Relaxed structures: WMoS2Te2

The amount of I in WMoS2Te2 was varied, by putting it in place of one Te atom in cells of 24 and 12 atoms. In each cell the atoms and the lattice relaxed.

I substituting for Te in WMoS2Te2 (P-6m2), 12.5% I, relaxed in rev-vdW-DF2 (VASP):
{"group": "P3m1", "cell": {"a": 6.715, "c": 13.059}, "sites": [["I", "1a", 0, 0, 0.3498], ["Mo", "1a", 0, 0, 0.0005], ["Mo", "3d", 0.5002, 0.0004, 0.0006], ["S", "1c", "2/3", "1/3", 0.1154], ["S", "1c", "2/3", "1/3", 0.8857], ["S", "3d", 0.1666, 0.3332, 0.1153], ["S", "3d", 0.1667, 0.3334, 0.8859], ["Te", "1a", 0, 0, 0.6475], ["Te", "3d", 0.0014, 0.5007, 0.6449], ["Te", "3d", 0.5002, 0.0003, 0.354], ["W", "1c", "2/3", "1/3", 0.4996], ["W", "3d", 0.1652, 0.3303, 0.4998]]}
